Relaxed structures: LaAuSn

In LaAuSn, every Au atom was replaced by Cu, Pd or Ag. Each began in the structure of LaAuSn, and the atoms and the lattice relaxed within its symmetry.

LaPdSn (P63/mmc), unstable to distortion according to a learned potential, relaxed in r2SCAN:
{"group": "P6_3/mmc", "cell": {"a": 4.74, "c": 7.771}, "sites": [["La", "2a", 0, 0, 0], ["Pd", "2d", "1/3", "2/3", 0.75], ["Sn", "2c", "1/3", "2/3", 0.25]]}

LaPdSn (P63/mmc), unstable to distortion according to a learned potential, relaxed in HSE06:
{"group": "P6_3/mmc", "cell": {"a": 4.756, "c": 7.648}, "sites": [["La", "2a", 0, 0, 0], ["Pd", "2d", "1/3", "2/3", 0.75], ["Sn", "2c", "1/3", "2/3", 0.25]]}

LaAgSn (P63mc), relaxed in PBEsol:
{"group": "P6_3mc", "cell": {"a": 4.786, "c": 7.732}, "sites": [["Ag", "2b", "1/3", "2/3", 0.2002], ["La", "2a", 0, 0, 0.4975], ["Sn", "2b", "1/3", "2/3", 0.7779]]}

LaAgSn (P63mc), relaxed in r2SCAN:
{"group": "P6_3mc", "cell": {"a": 4.821, "c": 7.991}, "sites": [["Ag", "2b", "1/3", "2/3", 0.2042], ["La", "2a", 0, 0, 0.4956], ["Sn", "2b", "1/3", "2/3", 0.7759]]}

LaAgSn (P63mc), relaxed in HSE06:
{"group": "P6_3mc", "cell": {"a": 4.837, "c": 7.913}, "sites": [["Ag", "2b", "1/3", "2/3", 0.2029], ["La", "2a", 0, 0, 0.4955], ["Sn", "2b", "1/3", "2/3", 0.7772]]}

LaCuSn (P63mc), held on the lattice of LaAuSn, relaxed in PBEsol:
{"group": "P6_3mc", "cell": {"a": 4.752, "c": 7.745}, "sites": [["Cu", "2b", "1/3", "2/3", 0.1969], ["La", "2a", 0, 0, 0.0046], ["Sn", "2b", "1/3", "2/3", 0.7742]]}

LaCuSn (P63mc), held on the lattice of LaAuSn, relaxed in r2SCAN:
{"group": "P6_3mc", "cell": {"a": 4.761, "c": 8.065}, "sites": [["Cu", "2b", "1/3", "2/3", 0.2107], ["La", "2a", 0, 0, 0.4992], ["Sn", "2b", "1/3", "2/3", 0.7658]]}

LaCuSn (P63mc), held on the lattice of LaAuSn, relaxed in HSE06:
{"group": "P6_3mc", "cell": {"a": 4.785, "c": 7.89}, "sites": [["Cu", "2b", "1/3", "2/3", 0.2063], ["La", "2a", 0, 0, 0.4991], ["Sn", "2b", "1/3", "2/3", 0.7702]]}
